Crystal record: Pb2ZnSSe2 (P3m1)

Pb2ZnSSe2 was built from Cd2ZnSSe2 (P3m1; itself made from CdSe by substitution) by replacing Cd by Pb.

Method
We optimised the atoms and lattice with plane-wave r2SCAN in our DFT code, keeping the symmetry. We then ran the hybrid HSE06 (VASP) on the result. For comparison we relaxed it with PBEsol (our DFT code).

Computing times, on virtual CPUs of a shared Intel Xeon server
Method | k-points | One run
r2SCAN (our DFT code) | 7×7×1 | 1.7 min on 1 CPU
PBEsol (our DFT code) | 7×7×1 | 49 s on 1 CPU
r2SCAN+rVV10+SOC (our DFT code) | 7×7×1 | 76 s on 4 CPUs
M06-SX (VASP) | 4×4×1 | not given
HSE06 (VASP) | 4×4×1 | not given
One run is the wall time to compute the 12-atom cell from scratch, at fixed geometry with those k-points, plus any analysis of its bands, orbitals and charges, which differs between methods.

The cell's proportions changed by 29% as it relaxed. A machine-learned potential finds that this structure, once disturbed, distorts and gains at least 65 meV per atom. Spin-orbit coupling is left out of the properties listed below, though the crystal holds Pb. The formation energy's elemental references include the S8 molecule.

Structure
The crystal is trigonal (P3m1). Its primitive cell in POSCAR format:
Pb2ZnSSe2
1.0
4.0306 0 0
-2.0153 3.4906 0
0 0 26.5391
S Zn Se Pb
2 2 4 4
Direct
0.6667 0.3333 0.6335
0.3333 0.6667 0.4482
0.3333 0.6667 0.3541
0.3333 0.6667 0.6509
0.6667 0.3333 0.3288
0.3333 0.6667 0.1341
0.6667 0.3333 0.9426
0.3333 0.6667 0.7511
0.6667 0.3333 0.194
0.6667 0.3333 0.5016
0.6667 0.3333 0.8104
0.3333 0.6667 0.0024

Properties
Property | Method and value
Band gap (eV) | r2SCAN gives 0.82, HSE06 gives 1.15, PBEsol gives 0.47
Formation energy (eV/atom) | r2SCAN gives −0.575, PBEsol gives −0.407
Volume per atom (Å³) | r2SCAN gives 31.12, PBEsol gives 29.96
Harmonic-mean electron mass (m_e) | r2SCAN gives 0.843, PBEsol gives 0.569

In r2SCAN the gap is indirect; the valence edge is mainly Se p.

Stability
At 0 K, r2SCAN finds a vibration that is very soft or unstable.